Relaxed structures: Zn2GeSiN4

Biaxial strain was applied to Zn2GeSiN4 in the (010) plane. Positive strain is tensile. Indices refer to the conventional cell of the ordered crystal (Pc). The atoms and the rest of the lattice relaxed, so that the only stress is the imposed one.

Zn2GeSiN4 (Pc), -3% biaxial strain in the (010) plane, relaxed in PBEsol (VASP):
{"group": "Pc", "cell": {"a": 4.956, "b": 5.456, "c": 7.877, "beta": 128.86}, "sites": [["Ge", "2a", 0.8683, 0.3265, 0.8726], ["N", "2a", 0.2589, 0.1835, 0.112], ["N", "2a", 0.522, 0.3162, 0.8962], ["N", "2a", 0.7368, 0.1308, 0.6398], ["N", "2a", 0.9486, 0.347, 0.3516], ["Si", "2a", 0.6211, 0.1754, 0.1262], ["Zn", "2a", 0.1204, 0.1588, 0.6226], ["Zn", "2a", 0.3759, 0.3331, 0.3789]]}

Zn2GeSiN4 (Pc), -1.5% biaxial strain in the (010) plane, relaxed in PBEsol (VASP):
{"group": "Pc", "cell": {"a": 5.033, "b": 5.397, "c": 7.999, "beta": 128.86}, "sites": [["Ge", "2a", 0.8682, 0.3261, 0.8735], ["N", "2a", 0.2603, 0.1858, 0.111], ["N", "2a", 0.5255, 0.314, 0.8976], ["N", "2a", 0.7374, 0.1341, 0.64], ["N", "2a", 0.9481, 0.3439, 0.351], ["Si", "2a", 0.6199, 0.1754, 0.1255], ["Zn", "2a", 0.1201, 0.1606, 0.624], ["Zn", "2a", 0.3724, 0.3313, 0.3773]]}

Zn2GeSiN4 (Pc), +1.5% biaxial strain in the (010) plane, relaxed in PBEsol (VASP):
{"group": "Pc", "cell": {"a": 5.186, "b": 5.292, "c": 8.243, "beta": 128.86}, "sites": [["Ge", "2a", 0.8683, 0.3251, 0.8749], ["N", "2a", 0.2628, 0.1904, 0.109], ["N", "2a", 0.5318, 0.3096, 0.9], ["N", "2a", 0.7378, 0.1402, 0.6406], ["N", "2a", 0.9463, 0.3384, 0.3498], ["Si", "2a", 0.6181, 0.1755, 0.1244], ["Zn", "2a", 0.1198, 0.1629, 0.6263], ["Zn", "2a", 0.3672, 0.329, 0.3749]]}

Zn2GeSiN4 (Pc), +3% biaxial strain in the (010) plane, relaxed in PBEsol (VASP):
{"group": "Pc", "cell": {"a": 5.263, "b": 5.245, "c": 8.365, "beta": 128.86}, "sites": [["Ge", "2a", 0.8684, 0.3246, 0.8755], ["N", "2a", 0.2638, 0.1926, 0.1081], ["N", "2a", 0.5345, 0.3075, 0.9011], ["N", "2a", 0.7376, 0.1428, 0.6409], ["N", "2a", 0.945, 0.336, 0.3491], ["Si", "2a", 0.6173, 0.1757, 0.124], ["Zn", "2a", 0.1199, 0.1635, 0.6273], ["Zn", "2a", 0.3655, 0.3284, 0.374]]}

Zn2GeSiN4 (Pc), +3% biaxial strain in the (010) plane, other dimensions held, relaxed in PBEsol (VASP):
{"group": "Pc", "cell": {"a": 5.263, "b": 5.342, "c": 8.365, "beta": 128.86}, "sites": [["Ge", "2a", 0.8683, 0.3244, 0.875], ["N", "2a", 0.2629, 0.1914, 0.108], ["N", "2a", 0.5338, 0.3085, 0.9011], ["N", "2a", 0.7373, 0.1392, 0.6415], ["N", "2a", 0.9439, 0.3392, 0.3486], ["Si", "2a", 0.6179, 0.1762, 0.1244], ["Zn", "2a", 0.1203, 0.1618, 0.6267], ["Zn", "2a", 0.3676, 0.3297, 0.3747]]}
